Zn2Al3GaSe8 (R-3m)

This crystal was built from ZnGa2O4 (Fd-3m) by replacing O by Se, then replacing 75% of the Ga by Al in an ordered pattern.

How was it computed?
VASP relaxed the cell in PBEsol, with PBE PAW potentials (Al, Zn, Ga_d, Se), a 450 eV cutoff, Gaussian smearing of 0.02 eV. That geometry also served for G0W0@HSE06 (VASP).

Computing times, on virtual CPUs of a shared Intel Xeon server
Method | k-points | One run
PBEsol (VASP) | 4×4×4 | not given
r2SCAN (GPAW) | 4×4×4 | 6.6 min on 4 CPUs
HSE06 (VASP) | 2×2×2 | not given
G0W0@HSE06 (VASP) | 2×2×2 | not given
evGW0@PBEsol (VASP) | 2×2×2 | not given
One run is the wall time to compute the 14-atom cell from scratch, at fixed geometry with those k-points, plus any analysis of its bands, orbitals and charges, which differs between methods. Semilocal runs correct the energies, forces and stresses of HSE06 (VASP) for a coarse k-mesh, and a single run's time leaves them out.

The G0W0@HSE06 k-mesh misses a band edge, which was reached by a step of 0.20 eV along the PBEsol bands.

Where are the atoms?
The crystal is trigonal (R-3m). Its primitive cell in extended XYZ format, in Å:
14
Lattice="3.7397 5.2887 -3.7397 3.7397 5.2887 3.7397 7.4837 -0.0031 0" pbc="T T T"
Se 13.238 9.326 0
Se 5.466 3.892 0
Se 7.46 6.712 -1.994
Se 11.244 6.506 1.994
Se 9.225 9.343 0
Se 9.479 3.875 0
Se 7.46 6.712 1.994
Se 11.244 6.506 -1.994
Zn 11.228 7.927 0
Zn 7.476 5.291 0
Al 1.87 1.322 0
Al 3.74 3.966 -1.87
Al 3.74 3.966 1.87
Ga 5.612 1.32 0

What does the calculation predict?
Property | Method and value
Band gap (eV) | PBEsol gives 0.69, G0W0@HSE06 gives 1.86
Formation energy (eV/atom) | PBEsol gives −0.729
Volume per atom (Å³) | PBEsol gives 21.15
Bulk modulus (GPa) | PBEsol gives 73

In PBEsol the gap is indirect; the valence edge is mainly Se p; the conduction edge is mainly Ga s and Se p. The self-consistent evGW0@PBEsol in the program VASP gives a band gap of 1.55 eV. GAM in the program VASP disagrees on the formation energy, giving −0.294 eV/atom.

What is known of its stability?
At 0 K, GAM in the program VASP finds no imaginary vibration at the zone centre.